Relaxed structures from a DFT study of Se on O's site in SnO2 (P42/mnm)

They can include metastable forms and reference structures, such as a clean host or a free molecule. Learned potentials proposed many of the starting structures, and made any amorphous part.

A periodic cell (O47SeSn24, charge +6), relaxed in DD-RSH-CAM:
72
Lattice="9.5187 0 0 0 9.5187 0 0 0 9.6027" pbc="T T T"
O 3.336 3.383 0
O 6.264 6.247 0.013
O 3.27 7.988 0.009
Sn 4.76 9.368 0.029
Sn 4.735 4.984 0.096
Sn 9.516 9.293 0.101
Sn 9.38 4.95 0.154
O 3.765 0.936 1.518
O 8.574 0.914 1.514
O 0.909 3.84 1.523
Sn 7.097 2.388 1.598
Sn 2.433 2.468 1.622
O 5.706 3.901 1.561
Sn 2.365 7.135 1.646
O 5.678 8.658 1.631
O 3.812 5.714 1.669
O 8.529 5.723 1.715
Sn 7.103 7.202 1.661
O 0.956 8.628 1.666
Sn 4.675 0.071 3.2
Sn 9.486 0.109 3.2
O 6.155 1.506 3.2
O 1.442 1.563 3.2
O 8.08 3.244 3.2
O 3.342 3.336 3.2
Sn 0.013 4.701 3.2
Sn 4.82 4.766 3.2
O 1.435 6.185 3.2
O 6.175 6.283 3.201
O 3.284 8.097 3.2
O 8.05 8.15 3.2
O 3.812 5.714 4.731
O 8.53 5.723 4.686
Sn 7.104 7.202 4.74
O 0.955 8.627 4.734
Sn 7.097 2.387 4.803
Sn 2.433 2.468 4.778
O 5.707 3.901 4.84
Sn 2.365 7.135 4.755
O 5.678 8.658 4.77
O 3.765 0.936 4.882
O 8.574 0.913 4.886
O 0.909 3.84 4.878
Sn 9.381 4.95 6.247
Sn 4.735 4.984 6.304
Sn 9.517 9.293 6.3
O 8.137 3.308 6.441
O 3.337 3.383 6.4
O 1.412 6.21 6.407
O 6.265 6.247 6.388
O 3.27 7.989 6.392
O 8.041 8.003 6.411
Sn 4.76 9.369 6.372
O 6.062 1.587 6.522
O 1.343 1.448 6.636
O 3.774 0.67 8.002
O 8.813 1.165 8
Se 0.702 2.184 8
Sn 4.059 2.532 8.001
Sn 7.126 2.516 8.002
O 5.555 3.858 8.002
O 8.639 5.586 8.002
O 3.841 5.705 8.001
Sn 2.349 7.126 8.001
Sn 7.117 7.122 8.002
O 0.83 8.566 8.002
O 5.711 8.57 8.002
O 1.341 1.45 9.367
O 6.064 1.587 9.483
O 8.138 3.308 9.562
O 1.412 6.21 9.596
O 8.041 8.003 9.592

A periodic cell (O47SeSn24, charge +5, atomic moments summing to 0.8 μB), relaxed in r2SCAN:
72
Lattice="9.5187 0 0 0 9.5187 0 0 0 9.6027" pbc="T T T"
Sn 7.513 0.023 0.024
Sn 4.575 0.05 0.013
O 6.202 1.551 0.034
O 3.367 3.165 0.006
O 8.128 3.28 0.018
Sn 0.058 4.748 0.019
Sn 4.779 4.66 0.007
O 6.138 6.18 0.02
O 1.396 6.34 0.041
O 8.223 7.731 0.034
O 3.299 8.015 0.036
Se 0.886 9.284 0.076
O 5.935 8.735 1.443
O 3.804 0.889 1.648
O 8.519 0.877 1.592
O 1.018 3.862 1.609
O 3.832 5.507 1.607
O 8.565 5.524 1.635
Sn 2.537 6.952 1.63
Sn 2.442 2.437 1.673
Sn 7.216 2.583 1.701
O 5.728 3.891 1.65
Sn 7.112 6.913 1.653
O 1.403 1.374 3.126
O 8.146 8.003 3.131
O 3.371 8.074 3.12
Sn 4.846 0.032 3.216
O 6.244 1.518 3.191
Sn 0.074 4.773 3.24
O 1.386 6.388 3.174
Sn 9.347 0.103 3.332
O 3.36 3.221 3.266
O 8.198 3.262 3.298
Sn 4.749 4.734 3.265
O 6.147 6.266 3.268
O 3.817 0.837 4.809
Sn 2.367 2.288 4.805
Sn 7.105 2.42 4.84
O 1.034 3.86 4.798
O 5.721 3.896 4.829
O 3.762 5.694 4.788
O 8.633 5.688 4.816
Sn 7.205 7.147 4.829
Sn 2.41 7.25 4.804
O 0.922 8.685 4.837
O 5.807 8.655 4.802
O 8.471 0.901 4.91
O 3.362 3.25 6.343
Sn 4.847 0.015 6.404
O 8.169 3.307 6.36
Sn 0.09 4.761 6.388
Sn 4.712 4.782 6.374
O 1.435 6.319 6.402
O 6.136 6.269 6.377
Sn 9.451 0.028 6.463
O 1.391 1.471 6.453
O 6.192 1.539 6.46
O 3.433 8.024 6.459
O 8.118 7.998 6.514
Sn 2.454 2.44 7.929
Sn 7.193 2.584 7.94
O 3.8 0.872 7.973
O 1.025 3.868 8.035
O 5.715 3.909 7.976
O 8.599 5.548 8.004
O 3.801 5.565 8.045
Sn 7.121 6.909 7.991
Sn 2.467 7.023 7.982
O 8.468 0.909 8.074
O 1.126 8.705 8.065
O 5.939 8.736 8.21
O 1.555 1.344 9.593
